Relaxed structures: Ga2AlN2As

In Ga2AlN2As, one N atom in 8 (next to 4 Ga) was replaced by C, O or Si. All runs used one cell of 24 atoms, in which the atoms and the lattice relaxed.

C substituting for N (next to 4 Ga) in Ga2AlN2As (P3m1), 1 in 8, relaxed in PBEsol (VASP):
{"group": "P3m1", "cell": {"a": 6.755, "c": 8.798}, "sites": [["Al", "1b", "1/3", "2/3", 0.9395], ["Al", "3d", 0.3326, 0.1663, 0.946], ["As", "1c", "2/3", "1/3", 0.0964], ["As", "3d", 0.1689, 0.3378, 0.0936], ["C", "1a", 0, 0, 0.4377], ["Ga", "1a", 0, 0, 0.6608], ["Ga", "1c", "2/3", "1/3", 0.3773], ["Ga", "3d", 0.1645, 0.329, 0.3792], ["Ga", "3d", 0.5011, 0.0022, 0.6615], ["N", "1b", "1/3", "2/3", 0.7275], ["N", "3d", 0.0007, 0.5003, 0.4392], ["N", "3d", 0.337, 0.1685, 0.7342]]}

O substituting for N (next to 4 Ga) in Ga2AlN2As (P3m1), 1 in 8, relaxed in PBEsol (VASP):
{"group": "P3m1", "cell": {"a": 6.878, "c": 8.636}, "sites": [["Al", "1b", "1/3", "2/3", 0.9483], ["Al", "3d", 0.3333, 0.1667, 0.9491], ["As", "1c", "2/3", "1/3", 0.0904], ["As", "3d", 0.1666, 0.3333, 0.0907], ["Ga", "1a", 0, 0, 0.6724], ["Ga", "1c", "2/3", "1/3", 0.3722], ["Ga", "3d", 0.0002, 0.5001, 0.6655], ["Ga", "3d", 0.1731, 0.3462, 0.3715], ["N", "1b", "1/3", "2/3", 0.7308], ["N", "3d", 0.3334, 0.1667, 0.7312], ["N", "3d", 0.5001, 0.0001, 0.4392], ["O", "1a", 0, 0, 0.4445]]}

Si substituting for N (next to 4 Ga) in Ga2AlN2As (P3m1), 1 in 8, relaxed in PBEsol (VASP):
{"group": "P3m1", "cell": {"a": 6.929, "c": 8.866}, "sites": [["Al", "1b", "1/3", "2/3", 0.9296], ["Al", "3d", 0.3402, 0.1701, 0.9517], ["As", "1c", "2/3", "1/3", 0.1033], ["As", "3d", 0.1723, 0.3446, 0.0854], ["Ga", "1a", 0, 0, 0.6846], ["Ga", "1c", "2/3", "1/3", 0.379], ["Ga", "3d", 0.1836, 0.3673, 0.3705], ["Ga", "3d", 0.5019, 0.0038, 0.6626], ["N", "1b", "1/3", "2/3", 0.7202], ["N", "3d", 0.0005, 0.5003, 0.4408], ["N", "3d", 0.3469, 0.1734, 0.7414], ["Si", "1a", 0, 0, 0.4264]]}
